Relaxed structures: Ba3Mg4Zn2Sb6

A uniaxial stress strained Ba3Mg4Zn2Sb6 along [11-20]. Positive strain is tensile. Indices refer to the conventional cell of the ordered crystal (P31m). On the hexagonal axes of the simpler crystal in which Zn and Mg aren't told apart, [11-20] is of the type <10-10>. The atoms and the rest of the lattice relaxed, so that the only stress is the imposed one.

Ba3Mg4Zn2Sb6 (P31m), relaxed in HSE06 (VASP):
{"group": "P31m", "cell": {"a": 8.169, "c": 8.127}, "sites": [["Ba", "3c", 0, 0.6664, 0.001], ["Mg", "1a", 0, 0, 0.378], ["Mg", "3c", 0, 0.3347, 0.6232], ["Sb", "1a", 0, 0, 0.7323], ["Sb", "2b", "1/3", "2/3", 0.7255], ["Sb", "3c", 0, 0.341, 0.2721], ["Zn", "2b", "1/3", "2/3", 0.375]]}

Ba3Mg4Zn2Sb6 (P31m), -0.8% uniaxial strain along [11-20], relaxed in HSE06 (VASP):
{"group": "Cm", "cell": {"a": 8.103, "b": 14.178, "c": 8.142, "beta": 90.17}, "sites": [["Ba", "2a", 0.1669, 0.5, 0.9992], ["Ba", "4b", 0.1665, 0.1667, 0.999], ["Mg", "2a", 0.3341, 0, 0.6216], ["Mg", "2a", 0.4979, 0.5, 0.3773], ["Mg", "4b", 0, 0.3326, 0.3773], ["Sb", "2a", 0.3334, 0, 0.2679], ["Sb", "2a", 0.4926, 0.5, 0.7277], ["Sb", "4b", 0.004, 0.3294, 0.7278], ["Sb", "4b", 0.3334, 0.3333, 0.2743], ["Zn", "4b", 0.3336, 0.3334, 0.6248]]}

Ba3Mg4Zn2Sb6 (P31m), -0.8% uniaxial strain along [11-20], relaxed in PBEsol (VASP):
{"group": "Cm", "cell": {"a": 8.043, "b": 14.075, "c": 8.034, "beta": 90.19}, "sites": [["Ba", "2a", 0.1665, 0.5, 0.9988], ["Ba", "4b", 0.1667, 0.1665, 0.9985], ["Mg", "2a", 0.3342, 0, 0.623], ["Mg", "2a", 0.4978, 0.5, 0.377], ["Mg", "4b", 0.4999, 0.1674, 0.377], ["Sb", "2a", 0.3333, 0, 0.2644], ["Sb", "2a", 0.4906, 0.5, 0.7306], ["Sb", "4b", 0.0051, 0.3285, 0.7307], ["Sb", "4b", 0.3334, 0.3333, 0.272], ["Zn", "4b", 0.3337, 0.3334, 0.6249]]}

Ba3Mg4Zn2Sb6 (P31m), -0.8% uniaxial strain along [11-20], relaxed in r2SCAN (VASP):
{"group": "Cm", "cell": {"a": 8.103, "b": 14.178, "c": 8.162, "beta": 90.18}, "sites": [["Ba", "2a", 0.1662, 0.5, 0.0011], ["Ba", "4b", 0.1669, 0.1668, 0.0013], ["Mg", "2a", 0.3357, 0, 0.6222], ["Mg", "2a", 0.4992, 0.5, 0.3797], ["Mg", "4b", 0.3331, 0.3324, 0.6222], ["Sb", "2a", 0.3413, 0, 0.2732], ["Sb", "2a", 0.4999, 0.5, 0.7318], ["Sb", "4b", 0.3291, 0.3292, 0.2731], ["Sb", "4b", 0.4998, 0.1667, 0.7245], ["Zn", "4b", 0.4999, 0.1666, 0.3749]]}

Ba3Mg4Zn2Sb6 (P31m), -1.6% uniaxial strain along [11-20], relaxed in HSE06 (VASP):
{"group": "Cm", "cell": {"a": 8.038, "b": 14.209, "c": 8.157, "beta": 90.34}, "sites": [["Ba", "2a", 0.1668, 0.5, 0.9995], ["Ba", "4b", 0.1665, 0.1667, 0.999], ["Mg", "2a", 0.335, 0, 0.6213], ["Mg", "2a", 0.497, 0.5, 0.3778], ["Mg", "4b", 0.4992, 0.1675, 0.3777], ["Sb", "2a", 0.3333, 0, 0.2682], ["Sb", "2a", 0.4928, 0.5, 0.7275], ["Sb", "4b", 0.0043, 0.3294, 0.7275], ["Sb", "4b", 0.3334, 0.3334, 0.2742], ["Zn", "4b", 0.3341, 0.3334, 0.6245]]}

Ba3Mg4Zn2Sb6 (P31m), -1.6% uniaxial strain along [11-20], relaxed in PBEsol (VASP):
{"group": "Cm", "cell": {"a": 7.979, "b": 14.108, "c": 8.051, "beta": 90.39}, "sites": [["Ba", "2a", 0.1665, 0.5, 0.999], ["Ba", "4b", 0.1667, 0.1664, 0.9985], ["Mg", "2a", 0.3351, 0, 0.6226], ["Mg", "2a", 0.4968, 0.5, 0.3775], ["Mg", "4b", 0.4991, 0.1675, 0.3776], ["Sb", "2a", 0.3333, 0, 0.2647], ["Sb", "2a", 0.4909, 0.5, 0.7304], ["Sb", "4b", 0.0053, 0.3284, 0.7306], ["Sb", "4b", 0.3334, 0.3333, 0.2718], ["Zn", "4b", 0.3341, 0.3334, 0.6245]]}

Ba3Mg4Zn2Sb6 (P31m), -1.6% uniaxial strain along [11-20], relaxed in r2SCAN (VASP):
{"group": "Cm", "cell": {"a": 8.038, "b": 14.209, "c": 8.177, "beta": 90.35}, "sites": [["Ba", "2a", 0.1669, 0.5, 0.9992], ["Ba", "4b", 0.1664, 0.1667, 0.9987], ["Mg", "2a", 0.335, 0, 0.6201], ["Mg", "2a", 0.4967, 0.5, 0.3784], ["Mg", "4b", 0.4994, 0.1676, 0.3783], ["Sb", "2a", 0.3333, 0, 0.2686], ["Sb", "2a", 0.4922, 0.5, 0.7266], ["Sb", "4b", 0.0046, 0.3291, 0.7266], ["Sb", "4b", 0.3335, 0.3334, 0.2752], ["Zn", "4b", 0.3339, 0.3334, 0.6248]]}

Ba3Mg4Zn2Sb6 (P31m), -2.4% uniaxial strain along [11-20], relaxed in HSE06 (VASP):
{"group": "Cm", "cell": {"a": 7.973, "b": 14.242, "c": 8.173, "beta": 90.54}, "sites": [["Ba", "2a", 0.1665, 0.5, 0.0003], ["Ba", "4b", 0.1669, 0.1666, 0.001], ["Mg", "2a", 0.3372, 0, 0.6218], ["Mg", "2a", 0.4974, 0.5, 0.3791], ["Mg", "4b", 0.3349, 0.3325, 0.6218], ["Sb", "2a", 0, 0, 0.7317], ["Sb", "2a", 0.3402, 0, 0.2727], ["Sb", "4b", 0.3289, 0.3293, 0.2726], ["Sb", "4b", 0.4999, 0.1666, 0.726], ["Zn", "4b", 0.4988, 0.1665, 0.3759]]}

Ba3Mg4Zn2Sb6 (P31m), -2.4% uniaxial strain along [11-20], relaxed in PBEsol (VASP):
{"group": "Cm", "cell": {"a": 7.914, "b": 14.143, "c": 8.067, "beta": 90.6}, "sites": [["Ba", "2a", 0.1664, 0.5, 0.9993], ["Ba", "4b", 0.1666, 0.1663, 0.9985], ["Mg", "2a", 0.3361, 0, 0.6222], ["Mg", "2a", 0.4958, 0.5, 0.3781], ["Mg", "4b", 0.4983, 0.1675, 0.3782], ["Sb", "2a", 0.3332, 0, 0.2649], ["Sb", "2a", 0.4912, 0.5, 0.7302], ["Sb", "4b", 0.0056, 0.3283, 0.7304], ["Sb", "4b", 0.3335, 0.3333, 0.2716], ["Zn", "4b", 0.3347, 0.3335, 0.624]]}

Ba3Mg4Zn2Sb6 (P31m), -2.4% uniaxial strain along [11-20], relaxed in r2SCAN (VASP):
{"group": "Cm", "cell": {"a": 7.972, "b": 14.243, "c": 8.193, "beta": 90.57}, "sites": [["Ba", "2a", 0.1662, 0.5, 0.0005], ["Ba", "4b", 0.1669, 0.1666, 0.0013], ["Mg", "2a", 0.3372, 0, 0.6211], ["Mg", "2a", 0.4975, 0.5, 0.3801], ["Mg", "4b", 0.3345, 0.3323, 0.6211], ["Sb", "2a", 0.341, 0, 0.2737], ["Sb", "2a", 0.4997, 0.5, 0.7312], ["Sb", "4b", 0.3288, 0.329, 0.2734], ["Sb", "4b", 0.4995, 0.1667, 0.7249], ["Zn", "4b", 0.4995, 0.1666, 0.3761]]}

Ba3Mg4Zn2Sb6 (P31m), -2.4% uniaxial strain along [11-20], other dimensions held, relaxed in HSE06 (VASP):
{"group": "Cm", "cell": {"a": 7.973, "b": 14.149, "c": 8.126, "beta": 90.0}, "sites": [["Ba", "2a", 0.1667, 0.5, 0.9995], ["Ba", "4b", 0.1667, 0.1666, 0.9989], ["Mg", "2a", 0.3362, 0, 0.6212], ["Mg", "2a", 0.4959, 0.5, 0.3783], ["Mg", "4b", 0.4978, 0.1676, 0.3779], ["Sb", "2a", 0.3328, 0, 0.2679], ["Sb", "2a", 0.4937, 0.5, 0.7281], ["Sb", "4b", 0.0049, 0.3293, 0.7279], ["Sb", "4b", 0.3329, 0.3334, 0.2735], ["Zn", "4b", 0.3351, 0.3335, 0.6243]]}

Ba3Mg4Zn2Sb6 (P31m), -2.4% uniaxial strain along [11-20], other dimensions held, relaxed in PBEsol (VASP):
{"group": "Cm", "cell": {"a": 7.914, "b": 14.044, "c": 8.018, "beta": 90.0}, "sites": [["Ba", "2a", 0.1671, 0.5, 0.001], ["Ba", "4b", 0.1664, 0.1664, 0.0016], ["Mg", "2a", 0.3381, 0, 0.6217], ["Mg", "2a", 0.4966, 0.5, 0.3774], ["Mg", "4b", 0.3361, 0.3324, 0.6223], ["Sb", "2a", 0.001, 0, 0.7355], ["Sb", "2a", 0.3412, 0, 0.2688], ["Sb", "4b", 0.0007, 0.3335, 0.7289], ["Sb", "4b", 0.327, 0.3283, 0.2691], ["Zn", "4b", 0.4977, 0.1665, 0.3758]]}

Ba3Mg4Zn2Sb6 (P31m), -2.4% uniaxial strain along [11-20], other dimensions held, relaxed in r2SCAN (VASP):
{"group": "Cm", "cell": {"a": 7.972, "b": 14.148, "c": 8.147, "beta": 90.0}, "sites": [["Ba", "2a", 0.1669, 0.5, 0.9992], ["Ba", "4b", 0.1666, 0.1667, 0.9986], ["Mg", "2a", 0.3362, 0, 0.6201], ["Mg", "2a", 0.4957, 0.5, 0.379], ["Mg", "4b", 0.498, 0.1677, 0.3785], ["Sb", "2a", 0.3329, 0, 0.2684], ["Sb", "2a", 0.4931, 0.5, 0.7271], ["Sb", "4b", 0.0052, 0.329, 0.727], ["Sb", "4b", 0.3331, 0.3334, 0.2747], ["Zn", "4b", 0.3347, 0.3335, 0.6244]]}
